Relaxed structures: HfPdCuGa

Films of HfPdCuGa with (110) faces were cut to different thicknesses. Each has the bulk's composition, and bare surfaces. The in-plane lattice was held at the bulk's, and all atoms relaxed.

The (110) surface of HfPdCuGa (F-43m), 4.4 Å film, relaxed in r2SCAN:
8
Lattice="6.2716 0 0 0 4.4347 0 0 0 15.2066" pbc="T T F"
Cu 1.629 0 6.195
Pd 4.534 0 6.223
Ga 0.124 2.217 6.437
Hf 3.121 2.217 6.974
Hf 6.256 0 8.233
Ga 3.26 0 8.77
Pd 1.398 2.217 8.983
Cu 4.764 2.217 9.012

The (110) surface of HfPdCuGa (F-43m), 4.4 Å film, relaxed in PBEsol:
8
Lattice="6.2416 0 0 0 4.4135 0 0 0 15.2066" pbc="T T F"
Cu 1.617 0 6.218
Pd 4.547 0 6.25
Ga 0.088 2.207 6.454
Hf 3.11 2.207 6.945
Hf 6.231 0 8.261
Ga 3.209 0 8.752
Pd 1.426 2.207 8.957
Cu 4.738 2.207 8.989

The (110) surface of HfPdCuGa (F-43m), 4.4 Å film, relaxed in r2SCAN+SOC:
8
Lattice="6.2695 0 0 0 4.4332 0 0 0 15.2066" pbc="T T F"
Cu 1.627 0 6.197
Pd 4.534 0 6.227
Ga 0.124 2.217 6.436
Hf 3.118 2.217 6.97
Hf 6.253 0 8.236
Ga 3.259 0 8.771
Pd 1.4 2.217 8.98
Cu 4.762 2.217 9.01

The (110) surface of HfPdCuGa (F-43m), 6.6 Å film, relaxed in r2SCAN:
12
Lattice="6.2716 0 0 0 4.4347 0 0 0 17.4132" pbc="T T F"
Cu 1.49 0 6.417
Hf 3.112 2.217 6.442
Pd 4.698 0 6.565
Ga 6.265 2.217 6.621
Hf 0.058 0 8.707
Ga 3.181 0 8.707
Pd 1.785 2.217 8.707
Cu 4.609 2.217 8.707
Pd 4.698 0 10.848
Ga 6.265 2.217 10.792
Cu 1.49 0 10.996
Hf 3.112 2.217 10.971

The (110) surface of HfPdCuGa (F-43m), 6.6 Å film, relaxed in PBEsol:
12
Lattice="6.2416 0 0 0 4.4135 0 0 0 17.4132" pbc="T T F"
Cu 1.477 0 6.427
Hf 3.101 2.207 6.454
Pd 4.687 0 6.576
Ga 6.23 2.207 6.626
Hf 0.064 0 8.707
Ga 3.167 0 8.707
Pd 1.769 2.207 8.707
Cu 4.581 2.207 8.707
Pd 4.687 0 10.837
Ga 6.23 2.207 10.788
Cu 1.477 0 10.986
Hf 3.101 2.207 10.96

The (110) surface of HfPdCuGa (F-43m), 6.6 Å film, relaxed in r2SCAN+SOC:
12
Lattice="6.2695 0 0 0 4.4332 0 0 0 17.4132" pbc="T T F"
Cu 1.486 0 6.413
Hf 3.11 2.217 6.445
Pd 4.698 0 6.566
Ga 6.265 2.217 6.615
Hf 0.06 0 8.707
Ga 3.181 0 8.707
Pd 1.781 2.217 8.707
Cu 4.612 2.217 8.707
Pd 4.698 0 10.847
Ga 6.265 2.217 10.798
Cu 1.486 0 11.001
Hf 3.11 2.217 10.968

The (110) surface of HfPdCuGa (F-43m), 8.8 Å film, relaxed in r2SCAN:
16
Lattice="6.2716 0 0 0 4.4347 0 0 0 19.6198" pbc="T T F"
Cu 1.286 0 6.023
Pd 4.557 0 6.519
Ga 0.008 2.217 6.551
Hf 2.912 2.217 6.581
Hf 0.243 0 8.474
Cu 4.726 2.217 8.7
Ga 3.252 0 8.752
Pd 1.831 2.217 8.941
Pd 4.966 0 10.679
Cu 1.59 0 10.92
Ga 0.116 2.217 10.867
Hf 3.378 2.217 11.146
Hf 6.048 0 13.039
Ga 3.144 0 13.069
Pd 1.421 2.217 13.101
Cu 4.421 2.217 13.597

The (110) surface of HfPdCuGa (F-43m), 8.8 Å film, relaxed in PBEsol:
16
Lattice="6.2416 0 0 0 4.4135 0 0 0 19.6198" pbc="T T F"
Cu 1.305 0 6.068
Pd 4.563 0 6.537
Hf 2.918 2.207 6.592
Ga 6.24 2.207 6.566
Hf 0.223 0 8.493
Ga 3.221 0 8.746
Cu 4.694 2.207 8.709
Pd 1.801 2.207 8.933
Pd 4.922 0 10.687
Cu 1.574 0 10.911
Ga 0.1 2.207 10.874
Hf 3.344 2.207 11.127
Hf 6.039 0 13.028
Ga 3.119 0 13.054
Pd 1.442 2.207 13.082
Cu 4.426 2.207 13.551

The (110) surface of HfPdCuGa (F-43m), 8.8 Å film, relaxed in r2SCAN+SOC:
16
Lattice="6.2695 0 0 0 4.4332 0 0 0 19.6198" pbc="T T F"
Cu 1.29 0 6.024
Pd 4.556 0 6.52
Ga 0.008 2.217 6.55
Hf 2.912 2.217 6.582
Hf 0.242 0 8.472
Cu 4.725 2.217 8.703
Ga 3.249 0 8.75
Pd 1.827 2.217 8.943
Pd 4.962 0 10.677
Cu 1.591 0 10.917
Ga 0.114 2.217 10.869
Hf 3.376 2.217 11.148
Hf 6.047 0 13.038
Ga 3.142 0 13.07
Pd 1.421 2.217 13.099
Cu 4.424 2.217 13.596
